Relaxed structures: W2Mo2SSe7

In W2Mo2SSe7, one W atom in 6 (site 2 of 2) was replaced by Fe or Ta. All runs used one cell of 36 atoms, in which the atoms and the lattice relaxed.

W2Mo2SSe7 (P3m1), relaxed in r2SCAN+rVV10 (VASP):
{"group": "P3m1", "cell": {"a": 3.29, "c": 26.093}, "sites": [["Mo", "1b", "1/3", "2/3", 0.1233], ["Mo", "1c", "2/3", "1/3", 0.8709], ["S", "1b", "1/3", "2/3", 0.8131], ["Se", "1b", "1/3", "2/3", 0.3114], ["Se", "1b", "1/3", "2/3", 0.4396], ["Se", "1b", "1/3", "2/3", 0.9352], ["Se", "1c", "2/3", "1/3", 0.0595], ["Se", "1c", "2/3", "1/3", 0.1872], ["Se", "1c", "2/3", "1/3", 0.564], ["Se", "1c", "2/3", "1/3", 0.6923], ["W", "1b", "1/3", "2/3", 0.6281], ["W", "1c", "2/3", "1/3", 0.3755]]}

Fe substituting for W (site 2 of 2) in W2Mo2SSe7 (P3m1), 1 in 6, spin-polarized, relaxed in r2SCAN+rVV10 (VASP):
{"group": "P31m", "cell": {"a": 5.705, "c": 26.008}, "sites": [["Fe", "1a", 0, 0, 0.3716], ["Mo", "1a", 0, 0, 0.8768], ["Mo", "2b", "1/3", "2/3", 0.8768], ["Mo", "3c", 0, 0.6664, 0.1297], ["S", "1a", 0, 0, 0.1875], ["S", "2b", "1/3", "2/3", 0.1876], ["Se", "1a", 0, 0, 0.0652], ["Se", "1a", 0, 0, 0.5597], ["Se", "1a", 0, 0, 0.6883], ["Se", "2b", "1/3", "2/3", 0.0652], ["Se", "2b", "1/3", "2/3", 0.5597], ["Se", "2b", "1/3", "2/3", 0.6883], ["Se", "3c", 0, 0.6667, 0.9408], ["Se", "3c", 0, 0.6667, 0.8127], ["Se", "3c", 0, 0.6679, 0.4353], ["Se", "3c", 0, 0.6681, 0.3082], ["W", "2b", "1/3", "2/3", 0.3718], ["W", "3c", 0, 0.6664, 0.624]]}

Fe substituting for W (site 2 of 2) in W2Mo2SSe7 (P3m1), 1 in 6, spin-polarized, relaxed in rev-vdW-DF2 (VASP):
{"group": "P31m", "cell": {"a": 5.68, "c": 25.853}, "sites": [["Fe", "1a", 0, 0, 0.3716], ["Mo", "1a", 0, 0, 0.8769], ["Mo", "2b", "1/3", "2/3", 0.8769], ["Mo", "3c", 0, 0.6667, 0.1301], ["S", "1a", 0, 0, 0.1886], ["S", "2b", "1/3", "2/3", 0.189], ["Se", "1a", 0, 0, 0.0644], ["Se", "1a", 0, 0, 0.5583], ["Se", "1a", 0, 0, 0.6894], ["Se", "2b", "1/3", "2/3", 0.0644], ["Se", "2b", "1/3", "2/3", 0.558], ["Se", "2b", "1/3", "2/3", 0.6894], ["Se", "3c", 0, 0.6667, 0.9421], ["Se", "3c", 0, 0.6667, 0.8117], ["Se", "3c", 0, 0.6805, 0.4352], ["Se", "3c", 0, 0.6807, 0.3079], ["W", "2b", "1/3", "2/3", 0.3715], ["W", "3c", 0, 0.6665, 0.6238]]}

Ta substituting for W (site 2 of 2) in W2Mo2SSe7 (P3m1), 1 in 6, relaxed in r2SCAN+rVV10 (VASP):
{"group": "P31m", "cell": {"a": 5.725, "c": 26.001}, "sites": [["Mo", "1a", 0, 0, 0.8766], ["Mo", "2b", "1/3", "2/3", 0.8766], ["Mo", "3c", 0, 0.6667, 0.1297], ["S", "1a", 0, 0, 0.1874], ["S", "2b", "1/3", "2/3", 0.1874], ["Se", "1a", 0, 0, 0.0653], ["Se", "1a", 0, 0, 0.5598], ["Se", "1a", 0, 0, 0.6881], ["Se", "2b", "1/3", "2/3", 0.0653], ["Se", "2b", "1/3", "2/3", 0.5598], ["Se", "2b", "1/3", "2/3", 0.6881], ["Se", "3c", 0, 0.6612, 0.3075], ["Se", "3c", 0, 0.6613, 0.4365], ["Se", "3c", 0, 0.6667, 0.9405], ["Se", "3c", 0, 0.6667, 0.8127], ["Ta", "1a", 0, 0, 0.372], ["W", "2b", "1/3", "2/3", 0.372], ["W", "3c", 0, 0.6667, 0.6239]]}

Ta substituting for W (site 2 of 2) in W2Mo2SSe7 (P3m1), 1 in 6, relaxed in rev-vdW-DF2 (VASP):
{"group": "P31m", "cell": {"a": 5.715, "c": 25.84}, "sites": [["Mo", "1a", 0, 0, 0.8768], ["Mo", "2b", "1/3", "2/3", 0.8768], ["Mo", "3c", 0, 0.6667, 0.1295], ["S", "1a", 0, 0, 0.188], ["S", "2b", "1/3", "2/3", 0.188], ["Se", "1a", 0, 0, 0.064], ["Se", "1a", 0, 0, 0.5588], ["Se", "1a", 0, 0, 0.6895], ["Se", "2b", "1/3", "2/3", 0.0641], ["Se", "2b", "1/3", "2/3", 0.5589], ["Se", "2b", "1/3", "2/3", 0.6895], ["Se", "3c", 0, 0.6612, 0.3061], ["Se", "3c", 0, 0.6613, 0.4377], ["Se", "3c", 0, 0.6667, 0.9417], ["Se", "3c", 0, 0.6667, 0.8118], ["Ta", "1a", 0, 0, 0.3718], ["W", "2b", "1/3", "2/3", 0.3718], ["W", "3c", 0, 0.6668, 0.6242]]}
